Relaxed structures: LiO8

In LiO8, one Li atom in 4 was replaced by Be, Mg or Ca. All runs used one cell of 36 atoms, in which the atoms and the lattice relaxed.

Be substituting for Li in LiO8 (P-1), 1 in 4, relaxed in rVV10 (doubtful: a missing or small moment may come from starting with too little spin, or none):
36
Lattice="5.5924 4.6414 -0.1161 -4.1368 4.0039 -4.9636 -0.8944 5.9398 4.4642" pbc="T T T"
O -0.124 7.183 -4.303
O -1.254 7.579 -3.988
O -0.404 5.337 -3.329
O -1.557 5.658 -2.952
O 0.751 8.18 -2.427
O -0.381 8.574 -2.104
O -0.76 2.852 -1.998
O -3.314 8.197 -2.022
O -1.899 3.085 -1.566
O 0.504 6.349 -1.403
O 1.942 10.889 -1.227
O -0.852 0.91 -0.96
O -0.644 6.665 -1.006
O 0.788 11.234 -0.879
Li -2.212 5.046 -0.814
Li -0.96 10.118 -0.704
O 3.592 5.955 -0.609
Li 1.848 5.043 -0.388
O -2.63 9.182 -0.302
Be 0.592 1.082 -0.096
O 0.216 3.894 -0.049
O -3.84 9.602 0.003
O 1.662 8.503 0.198
O -0.934 4.143 0.422
O 0.503 8.838 0.51
O -2.852 6.856 0.873
O 1.613 11.824 1.115
O 0.099 2.047 1.203
O 1.325 6.545 1.211
O 4.488 7.06 1.331
O 0.159 6.892 1.439
O 2.494 9.557 1.928
O 1.367 9.95 2.256
O -0.345 4.497 3.115
O 2.047 7.339 3.194
O 0.837 7.777 3.463

Mg substituting for Li in LiO8 (P-1), 1 in 4, relaxed in rVV10 (doubtful: a missing or small moment may come from starting with too little spin, or none):
{"group": "P-1", "cell": {"a": 7.102, "b": 7.524, "c": 7.575, "alpha": 97.64, "beta": 111.45, "gamma": 95.45}, "sites": [["Li", "1d", 0.5, 0, 0], ["Li", "2i", 0.0026, 0.7447, 0.2461], ["Mg", "1h", 0.5, 0.5, 0.5], ["O", "2i", 0.044, 0.4838, 0.279], ["O", "2i", 0.0458, 0.9879, 0.7791], ["O", "2i", 0.0473, 0.243, 0.0414], ["O", "2i", 0.0533, 0.7509, 0.5407], ["O", "2i", 0.1846, 0.4279, 0.4108], ["O", "2i", 0.1849, 0.1822, 0.162], ["O", "2i", 0.1858, 0.9324, 0.9066], ["O", "2i", 0.1888, 0.6916, 0.6644], ["O", "2i", 0.3119, 0.0661, 0.5897], ["O", "2i", 0.3131, 0.818, 0.3457], ["O", "2i", 0.3131, 0.3171, 0.8389], ["O", "2i", 0.3138, 0.5621, 0.0895], ["O", "2i", 0.452, 0.0114, 0.7129], ["O", "2i", 0.4542, 0.4984, 0.2089], ["O", "2i", 0.4558, 0.2627, 0.9642], ["O", "2i", 0.456, 0.7673, 0.4798]]}

Mg substituting for Li in LiO8 (P-1), 1 in 4, relaxed in r2SCAN+D3(BJ) (doubtful: a missing or small moment may come from starting with too little spin, or none):
{"group": "P-1", "cell": {"a": 7.025, "b": 7.419, "c": 7.475, "alpha": 97.51, "beta": 111.15, "gamma": 95.76}, "sites": [["Li", "1d", 0.5, 0, 0], ["Li", "2i", 0.0016, 0.7447, 0.2463], ["Mg", "1h", 0.5, 0.5, 0.5], ["O", "2i", 0.0445, 0.4842, 0.2817], ["O", "2i", 0.0455, 0.9875, 0.7812], ["O", "2i", 0.0466, 0.2405, 0.0416], ["O", "2i", 0.0516, 0.7487, 0.5414], ["O", "2i", 0.1816, 0.1794, 0.1614], ["O", "2i", 0.1839, 0.9321, 0.9073], ["O", "2i", 0.1841, 0.6892, 0.6645], ["O", "2i", 0.1843, 0.4291, 0.412], ["O", "2i", 0.3137, 0.82, 0.3483], ["O", "2i", 0.3157, 0.3172, 0.8369], ["O", "2i", 0.3158, 0.0694, 0.5903], ["O", "2i", 0.3172, 0.5652, 0.0896], ["O", "2i", 0.4539, 0.501, 0.209], ["O", "2i", 0.4539, 0.0151, 0.7127], ["O", "2i", 0.4544, 0.7682, 0.4804], ["O", "2i", 0.457, 0.2636, 0.9611]]}

Mg substituting for Li in LiO8 (P-1), 1 in 4, relaxed in HSE06+D3(BJ) (doubtful: a missing or small moment may come from starting with too little spin, or none):
{"group": "P-1", "cell": {"a": 7.142, "b": 7.56, "c": 7.642, "alpha": 92.24, "beta": 97.26, "gamma": 111.55}, "sites": [["Li", "1g", 0, 0.5, 0.5], ["Li", "2i", 0.4971, 0.7451, 0.2271], ["Mg", "1a", 0, 0, 0], ["O", "2i", 0.0083, 0.7803, 0.4432], ["O", "2i", 0.0338, 0.2864, 0.0132], ["O", "2i", 0.0434, 0.5772, 0.252], ["O", "2i", 0.0705, 0.0084, 0.7509], ["O", "2i", 0.1461, 0.9014, 0.392], ["O", "2i", 0.1581, 0.412, 0.9419], ["O", "2i", 0.1864, 0.7107, 0.2122], ["O", "2i", 0.2052, 0.1456, 0.6952], ["O", "2i", 0.3185, 0.1182, 0.0972], ["O", "2i", 0.3206, 0.6103, 0.5843], ["O", "2i", 0.3321, 0.3426, 0.3335], ["O", "2i", 0.3337, 0.8107, 0.797], ["O", "2i", 0.4542, 0.2463, 0.0396], ["O", "2i", 0.4559, 0.7326, 0.5273], ["O", "2i", 0.4588, 0.4652, 0.2704], ["O", "2i", 0.4609, 0.9351, 0.7381]]}

Ca substituting for Li in LiO8 (P-1), 1 in 4, relaxed in rVV10 (doubtful: a missing or small moment may come from starting with too little spin, or none):
{"group": "P-1", "cell": {"a": 6.482, "b": 7.349, "c": 8.852, "alpha": 75.52, "beta": 74.83, "gamma": 88.31}, "sites": [["Ca", "1b", 0, 0, 0.5], ["Li", "1c", 0, 0.5, 0], ["Li", "2i", 0.4988, 0.7533, 0.2487], ["O", "2i", 0.0185, 0.227, 0.9556], ["O", "2i", 0.0264, 0.704, 0.4423], ["O", "2i", 0.0819, 0.9697, 0.2307], ["O", "2i", 0.0854, 0.497, 0.7498], ["O", "2i", 0.1662, 0.1523, 0.8739], ["O", "2i", 0.181, 0.6315, 0.3602], ["O", "2i", 0.2336, 0.4185, 0.6722], ["O", "2i", 0.2341, 0.89, 0.154], ["O", "2i", 0.2636, 0.3335, 0.0832], ["O", "2i", 0.286, 0.8354, 0.5851], ["O", "2i", 0.3248, 0.6005, 0.8812], ["O", "2i", 0.3537, 0.1199, 0.3624], ["O", "2i", 0.4155, 0.2606, 0.0022], ["O", "2i", 0.4454, 0.7644, 0.5079], ["O", "2i", 0.4758, 0.5261, 0.802], ["O", "2i", 0.4884, 0.9564, 0.7107]]}

Ca substituting for Li in LiO8 (P-1), 1 in 4, relaxed in r2SCAN+D3(BJ) (doubtful: a missing or small moment may come from starting with too little spin, or none):
{"group": "P-1", "cell": {"a": 6.392, "b": 7.311, "c": 8.829, "alpha": 75.62, "beta": 75.15, "gamma": 88.25}, "sites": [["Ca", "1b", 0, 0, 0.5], ["Li", "1c", 0, 0.5, 0], ["Li", "2i", 0.4975, 0.7546, 0.255], ["O", "2i", 0.0213, 0.7074, 0.4329], ["O", "2i", 0.0232, 0.2322, 0.9528], ["O", "2i", 0.0819, 0.491, 0.7517], ["O", "2i", 0.0871, 0.9692, 0.2338], ["O", "2i", 0.1703, 0.1577, 0.8746], ["O", "2i", 0.1749, 0.6366, 0.3512], ["O", "2i", 0.2286, 0.4148, 0.6751], ["O", "2i", 0.2386, 0.8874, 0.1607], ["O", "2i", 0.2582, 0.3361, 0.0746], ["O", "2i", 0.2889, 0.836, 0.5879], ["O", "2i", 0.3213, 0.5975, 0.8774], ["O", "2i", 0.358, 0.1251, 0.3641], ["O", "2i", 0.4085, 0.2629, 0.9962], ["O", "2i", 0.4483, 0.7652, 0.5128], ["O", "2i", 0.471, 0.5221, 0.8009], ["O", "2i", 0.4838, 0.949, 0.7074]]}

Ca substituting for Li in LiO8 (P-1), 1 in 4, relaxed in HSE06+D3(BJ) (doubtful: a missing or small moment may come from starting with too little spin, or none):
{"group": "P-1", "cell": {"a": 6.598, "b": 7.289, "c": 9.515, "alpha": 77.47, "beta": 74.28, "gamma": 86.85}, "sites": [["Ca", "1b", 0, 0, 0.5], ["Li", "1c", 0, 0.5, 0], ["Li", "2i", 0.4978, 0.2321, 0.7815], ["O", "2i", 0.0088, 0.2361, 0.9208], ["O", "2i", 0.0546, 0.9558, 0.2414], ["O", "2i", 0.0675, 0.7178, 0.431], ["O", "2i", 0.1036, 0.4933, 0.7633], ["O", "2i", 0.1546, 0.1594, 0.8515], ["O", "2i", 0.2002, 0.8779, 0.1678], ["O", "2i", 0.2201, 0.6625, 0.34], ["O", "2i", 0.25, 0.4133, 0.6966], ["O", "2i", 0.2586, 0.3616, 0.0579], ["O", "2i", 0.3083, 0.5944, 0.8746], ["O", "2i", 0.3092, 0.8587, 0.5873], ["O", "2i", 0.3581, 0.0993, 0.3742], ["O", "2i", 0.409, 0.2797, 0.9878], ["O", "2i", 0.4534, 0.5161, 0.8058], ["O", "2i", 0.4635, 0.7831, 0.5253], ["O", "2i", 0.4902, 0.9868, 0.6853]]}
